Relaxed structures: NbPtS3Se

In NbPtS3Se, a fraction x of the Se atoms was replaced by Te. Every composition used one cell of 12 atoms with 2 of these sites, and the atoms and the lattice relaxed.

NbPtS3Se (Pm), relaxed in r2SCAN+D3(BJ) (our DFT code):
{"group": "Pm", "cell": {"a": 5.656, "b": 3.477, "c": 5.917, "beta": 90.53}, "sites": [["Nb", "1b", 0.9782, 0.5, 0.4425], ["Pt", "1a", 0.0114, 0, 0.0296], ["S", "1a", 0.6872, 0, 0.367], ["S", "1b", 0.2676, 0.5, 0.1602], ["S", "1b", 0.7971, 0.5, 0.8445], ["Se", "1a", 0.2585, 0, 0.6563]]}

NbPtS3Se (Pm), relaxed in rVV10 (our DFT code):
{"group": "Pm", "cell": {"a": 5.709, "b": 3.532, "c": 6.037, "beta": 90.97}, "sites": [["Nb", "1a", 0.9772, 0, 0.4405], ["Pt", "1b", 0.0112, 0.5, 0.0291], ["S", "1a", 0.2687, 0, 0.1627], ["S", "1a", 0.7965, 0, 0.8412], ["S", "1b", 0.6844, 0.5, 0.3713], ["Se", "1b", 0.262, 0.5, 0.6552]]}

NbPtS3Se (Pm), relaxed in BEEF-vdW (VASP):
{"group": "Pm", "cell": {"a": 5.989, "b": 3.506, "c": 6.144, "beta": 90.97}, "sites": [["Nb", "1b", 0.4475, 0.5, 0.0159], ["Pt", "1a", 0.0306, 0, 0.9957], ["S", "1a", 0.353, 0, 0.2798], ["S", "1b", 0.163, 0.5, 0.7485], ["S", "1b", 0.8445, 0.5, 0.1945], ["Se", "1a", 0.6614, 0, 0.7656]]}

NbPtS3Se (Pm), relaxed in HSE06+D3(BJ) (our DFT code):
{"group": "Pm", "cell": {"a": 5.387, "b": 3.426, "c": 5.842, "beta": 91.26}, "sites": [["Nb", "1b", 0.9739, 0.5, 0.439], ["Pt", "1a", 0.0142, 0, 0.0301], ["S", "1a", 0.6648, 0, 0.3767], ["S", "1b", 0.279, 0.5, 0.1598], ["S", "1b", 0.7924, 0.5, 0.8414], ["Se", "1a", 0.2757, 0, 0.6531]]}

Nb2Pt2S6TeSe (Cm), relaxed in rVV10 (our DFT code):
{"group": "Cm", "cell": {"a": 11.613, "b": 7.161, "c": 8.262, "beta": 132.52}, "sites": [["Nb", "4b", 0.2675, 0.2697, 0.5592], ["Pt", "2a", 0.4848, 0, 0.9693], ["Pt", "2a", 0.4913, 0.5, 0.9738], ["S", "2a", 0.151, 0.5, 0.631], ["S", "2a", 0.1843, 0, 0.6518], ["S", "4b", 0.0446, 0.2467, 0.8309], ["S", "4b", 0.482, 0.2566, 0.165], ["Se", "2a", 0.2835, 0.5, 0.3227], ["Te", "2a", 0.317, 0, 0.3412]]}

Nb2Pt2S6TeSe (Cm), relaxed in BEEF-vdW (VASP):
{"group": "Cm", "cell": {"a": 12.043, "b": 7.112, "c": 8.447, "beta": 134.15}, "sites": [["Nb", "4b", 0.2664, 0.2702, 0.5586], ["Pt", "2a", 0.4854, 0, 0.9701], ["Pt", "2a", 0.4938, 0.5, 0.9754], ["S", "2a", 0.1543, 0.5, 0.6262], ["S", "2a", 0.1921, 0, 0.6549], ["S", "4b", 0.0391, 0.2469, 0.8302], ["S", "4b", 0.4865, 0.2575, 0.1629], ["Se", "2a", 0.2768, 0.5, 0.3237], ["Te", "2a", 0.3137, 0, 0.3465]]}

Nb2Pt2S6TeSe (Cm), relaxed in HSE06+D3(BJ) (our DFT code):
{"group": "Cm", "cell": {"a": 11.016, "b": 6.959, "c": 7.996, "beta": 132.43}, "sites": [["Nb", "4b", 0.2667, 0.2805, 0.5541], ["Pt", "2a", 0.4843, 0, 0.9687], ["Pt", "2a", 0.4904, 0.5, 0.9773], ["S", "2a", 0.1455, 0.5, 0.6356], ["S", "2a", 0.1844, 0, 0.6519], ["S", "4b", 0.0527, 0.2434, 0.839], ["S", "4b", 0.4754, 0.2519, 0.1591], ["Se", "2a", 0.2845, 0.5, 0.3117], ["Te", "2a", 0.3215, 0, 0.3504]]}

NbPtS3Te (Pm), relaxed in r2SCAN+D3(BJ) (our DFT code):
{"group": "Pm", "cell": {"a": 5.772, "b": 3.521, "c": 6.04, "beta": 92.95}, "sites": [["Nb", "1b", 0.9626, 0.5, 0.4328], ["Pt", "1a", 0.012, 0, 0.0282], ["S", "1a", 0.6758, 0, 0.3701], ["S", "1b", 0.2526, 0.5, 0.1713], ["S", "1b", 0.8116, 0.5, 0.8346], ["Te", "1a", 0.2855, 0, 0.663]]}

NbPtS3Te (Pm), relaxed in rVV10 (our DFT code):
{"group": "Pm", "cell": {"a": 5.868, "b": 3.58, "c": 6.153, "beta": 93.51}, "sites": [["Nb", "1b", 0.9631, 0.5, 0.4326], ["Pt", "1a", 0.01, 0, 0.028], ["S", "1a", 0.6786, 0, 0.3681], ["S", "1b", 0.2517, 0.5, 0.1751], ["S", "1b", 0.81, 0.5, 0.8306], ["Te", "1a", 0.2865, 0, 0.6656]]}

NbPtS3Te (Pm), relaxed in BEEF-vdW (VASP):
{"group": "Pm", "cell": {"a": 6.024, "b": 3.552, "c": 6.125, "beta": 92.93}, "sites": [["Nb", "1b", 0.9616, 0.5, 0.4327], ["Pt", "1a", 0.0128, 0, 0.0268], ["S", "1a", 0.6876, 0, 0.3697], ["S", "1b", 0.2443, 0.5, 0.1771], ["S", "1b", 0.8188, 0.5, 0.8317], ["Te", "1a", 0.2749, 0, 0.662]]}

NbPtS3Te (Pm), relaxed in HSE06+D3(BJ) (our DFT code):
{"group": "Pm", "cell": {"a": 5.54, "b": 3.475, "c": 5.934, "beta": 93.63}, "sites": [["Nb", "1b", 0.9645, 0.5, 0.4315], ["Pt", "1a", 0.009, 0, 0.031], ["S", "1a", 0.6631, 0, 0.3709], ["S", "1b", 0.2633, 0.5, 0.1692], ["S", "1b", 0.8033, 0.5, 0.8322], ["Te", "1a", 0.2969, 0, 0.6653]]}
